Relaxed structures: InGaAlAs3

In InGaAlAs3, every As atom was replaced by N, P or Sb. Each began in the structure of InGaAlAs3, and the atoms and the lattice relaxed within its symmetry.

InGaAlAs3 (Pmm2), relaxed in r2SCAN:
{"group": "Pmm2", "cell": {"a": 4.109, "b": 12.343, "c": 5.815}, "sites": [["Al", "1b", 0, 0.5, 0.9965], ["Al", "1c", 0.5, 0, 0.5031], ["As", "1a", 0, 0, 0.2615], ["As", "1d", 0.5, 0.5, 0.7651], ["As", "2g", 0, 0.331, 0.2231], ["As", "2h", 0.5, 0.1563, 0.7626], ["Ga", "2g", 0, 0.1602, 0.0019], ["In", "2h", 0.5, 0.3288, 0.4993]]}

InGaAlN3 (Pmm2), relaxed in r2SCAN:
{"group": "Pmm2", "cell": {"a": 3.251, "b": 9.822, "c": 4.622}, "sites": [["Al", "1b", 0, 0.5, 0.9942], ["Al", "1c", 0.5, 0, 0.5074], ["Ga", "2g", 0, 0.1579, 0.0031], ["In", "2h", 0.5, 0.3282, 0.4999], ["N", "1a", 0, 0, 0.2768], ["N", "1d", 0.5, 0.5, 0.7823], ["N", "2g", 0, 0.3339, 0.2035], ["N", "2h", 0.5, 0.1488, 0.7631]]}

InGaAlN3 (Pmm2), relaxed in PBEsol:
{"group": "Pmm2", "cell": {"a": 3.253, "b": 9.819, "c": 4.617}, "sites": [["Al", "1b", 0, 0.5, 0.9946], ["Al", "1c", 0.5, 0, 0.5063], ["Ga", "2g", 0, 0.1579, 0.0029], ["In", "2h", 0.5, 0.3282, 0.5001], ["N", "1a", 0, 0, 0.2759], ["N", "1d", 0.5, 0.5, 0.7819], ["N", "2g", 0, 0.3336, 0.2044], ["N", "2h", 0.5, 0.1491, 0.7632]]}

InGaAlP3 (Pmm2), relaxed in r2SCAN:
{"group": "Pmm2", "cell": {"a": 3.962, "b": 11.904, "c": 5.613}, "sites": [["Al", "1b", 0, 0.5, 0.9967], ["Al", "1c", 0.5, 0, 0.5033], ["Ga", "2g", 0, 0.1599, 0.0018], ["In", "2h", 0.5, 0.3285, 0.4994], ["P", "1a", 0, 0, 0.2613], ["P", "1d", 0.5, 0.5, 0.7658], ["P", "2g", 0, 0.3306, 0.2217], ["P", "2h", 0.5, 0.1557, 0.7636]]}

InGaAlP3 (Pmm2), relaxed in PBEsol:
{"group": "Pmm2", "cell": {"a": 3.952, "b": 11.872, "c": 5.592}, "sites": [["Al", "1b", 0, 0.5, 0.9972], ["Al", "1c", 0.5, 0, 0.5027], ["Ga", "2g", 0, 0.1599, 0.0016], ["In", "2h", 0.5, 0.3284, 0.4995], ["P", "1a", 0, 0, 0.2606], ["P", "1d", 0.5, 0.5, 0.7652], ["P", "2g", 0, 0.3304, 0.2222], ["P", "2h", 0.5, 0.1559, 0.7638]]}

InGaAlSb3 (Pmm2), relaxed in r2SCAN:
{"group": "Pmm2", "cell": {"a": 4.445, "b": 13.347, "c": 6.281}, "sites": [["Al", "1b", 0, 0.5, 0.9972], ["Al", "1c", 0.5, 0, 0.5022], ["Ga", "2g", 0, 0.1609, 0.0016], ["In", "2h", 0.5, 0.329, 0.4994], ["Sb", "1a", 0, 0, 0.2585], ["Sb", "1d", 0.5, 0.5, 0.7609], ["Sb", "2g", 0, 0.3305, 0.2276], ["Sb", "2h", 0.5, 0.158, 0.762]]}

InGaAlSb3 (Pmm2), relaxed in PBEsol:
{"group": "Pmm2", "cell": {"a": 4.429, "b": 13.298, "c": 6.244}, "sites": [["Al", "1b", 0, 0.5, 0.9976], ["Al", "1c", 0.5, 0, 0.5018], ["Ga", "2g", 0, 0.1609, 0.0014], ["In", "2h", 0.5, 0.3289, 0.4995], ["Sb", "1a", 0, 0, 0.258], ["Sb", "1d", 0.5, 0.5, 0.7606], ["Sb", "2g", 0, 0.3303, 0.228], ["Sb", "2h", 0.5, 0.1581, 0.7622]]}

InGaAlP3 (Pmm2), held on the lattice of InGaAlAs3, relaxed in r2SCAN:
{"group": "Pmm2", "cell": {"a": 4.109, "b": 12.344, "c": 5.815}, "sites": [["Al", "1b", 0, 0.5, 0.996], ["Al", "1c", 0.5, 0, 0.5055], ["Ga", "2g", 0, 0.1604, 0.0021], ["In", "2h", 0.5, 0.329, 0.4982], ["P", "1a", 0, 0, 0.2617], ["P", "1d", 0.5, 0.5, 0.7658], ["P", "2g", 0, 0.3312, 0.2233], ["P", "2h", 0.5, 0.1563, 0.762]]}

InGaAlP3 (Pmm2), held on the lattice of InGaAlAs3, relaxed in PBEsol:
{"group": "Pmm2", "cell": {"a": 4.104, "b": 12.325, "c": 5.796}, "sites": [["Al", "1b", 0, 0.5, 0.9963], ["Al", "1c", 0.5, 0, 0.5049], ["Ga", "2g", 0, 0.1604, 0.0019], ["In", "2h", 0.5, 0.329, 0.4983], ["P", "1a", 0, 0, 0.2608], ["P", "1d", 0.5, 0.5, 0.7651], ["P", "2g", 0, 0.3309, 0.224], ["P", "2h", 0.5, 0.1566, 0.7622]]}
